Relaxed structures: Na2TaNbO6

Shear strain was applied to Na2TaNbO6 between [1-100] and [0001]. The strain is the decrease of the right angle between them, in hundredths of a radian. Only the atoms relaxed in the strained cells.

Na2TaNbO6 (R3), relaxed in PBEsol (VASP):
{"group": "R3", "cell": {"a": 5.334, "c": 15.65}, "sites": [["Na", "3a", 0, 0, 0.3582], ["Na", "3a", 0, 0, 0.6402], ["Nb", "3a", 0, 0, 0.151], ["O", "9b", 0.0116, 0.3987, 0.4285], ["O", "9b", 0.0656, 0.72, 0.9054], ["Ta", "3a", 0, 0, 0.8487]]}

Na2TaNbO6 (R3), +0.75% shear strain between [1-100] and [0001], relaxed in PBEsol (VASP):
10
Lattice="-1.5593 -5.2223 -2.6669 3.0599 -5.205 0 -1.5593 -5.2223 2.6669" pbc="T T T"
O -0.083 -8.953 -2.095
O 1.757 -6.699 -1.095
O -1.871 -6.715 -1
Ta -0.049 -13.282 0
Na -0.033 -10.019 0.001
Na -0.024 -5.606 -0.001
Nb -0.009 -2.363 0
O 1.814 -8.945 0.998
O -1.815 -8.961 1.098
O 0.021 -6.706 2.095

Na2TaNbO6 (R3), +1.5% shear strain between [1-100] and [0001], relaxed in PBEsol (VASP):
10
Lattice="-1.5788 -5.2281 -2.6669 3.0403 -5.1935 0 -1.5788 -5.2281 2.6669" pbc="T T T"
O -0.11 -8.954 -2.096
O 1.727 -6.691 -1.097
O -1.901 -6.723 -0.999
Ta -0.099 -13.282 0
Na -0.067 -10.019 0.001
Na -0.048 -5.606 -0.001
Nb -0.019 -2.363 0
O 1.785 -8.936 0.997
O -1.843 -8.969 1.099
O -0.011 -6.705 2.095

Na2TaNbO6 (R3), +2.25% shear strain between [1-100] and [0001], relaxed in PBEsol (VASP):
10
Lattice="-1.5984 -5.2339 -2.6669 3.0207 -5.1819 0 -1.5984 -5.2339 2.6669" pbc="T T T"
O -0.137 -8.954 -2.096
O 1.697 -6.683 -1.098
O -1.932 -6.732 -0.999
Ta -0.148 -13.282 0
Na -0.1 -10.018 0.002
Na -0.072 -5.607 -0.002
Nb -0.028 -2.363 0
O 1.756 -8.928 0.996
O -1.872 -8.977 1.101
O -0.044 -6.705 2.095
